Relaxed structures: W3ReS8

The amount of Cl in W3ReS8 was varied, by putting it in place of one S atom (site 4 of 4) in cells of 24 and 12 atoms. In each cell the atoms and the lattice relaxed.

Cl substituting for S (site 4 of 4) in W3ReS8 (Pmm2), 6.25% Cl, relaxed in PBE+D3(BJ):
24
Lattice="0 -6.2821 0 5.4377 3.1411 -0.0364 -0.0815 0 12.4069" pbc="T T T"
S 4.464 -1.489 1.406
S 4.464 1.489 1.406
S 1.854 -3.141 1.482
Cl 1.451 0 2.004
S 3.567 -3.141 4.636
S 3.566 0 4.641
S 0.844 -4.701 4.667
S 0.844 -1.582 4.667
W 1.767 -3.141 6.24
W 4.48 -1.571 6.218
W 1.76 0 6.233
W 4.48 1.571 6.218
S 0.867 -4.711 7.822
S 3.587 -3.141 7.807
S 0.867 -1.571 7.822
S 3.585 0 7.804
S 4.559 -1.626 10.731
S 1.814 0 10.667
S 4.559 1.626 10.731
S 1.72 -3.141 10.849
Re 3.624 0 12.113
Re 3.591 -3.141 12.312
W 0.899 -4.861 12.392
W 0.899 -1.422 12.392

Cl substituting for S (site 4 of 4) in W3ReS8 (Pmm2), 12.5% Cl, relaxed in PBE+D3(BJ):
12
Lattice="0 -3.1194 0 -5.4434 0 0.0787 0.1744 0 -12.5356" pbc="T T T"
S -0.825 -1.56 -11.153
Cl -3.751 0 -10.551
S -1.763 0 -7.768
S -4.493 -1.56 -7.721
W -0.835 -1.56 -6.192
W -3.556 0 -6.156
S -4.44 -1.56 -4.56
S -1.724 0 -4.595
S -0.705 -1.56 -1.705
S -3.584 0 -1.597
Re -1.697 0 -0.257
W -4.415 -1.56 0.049
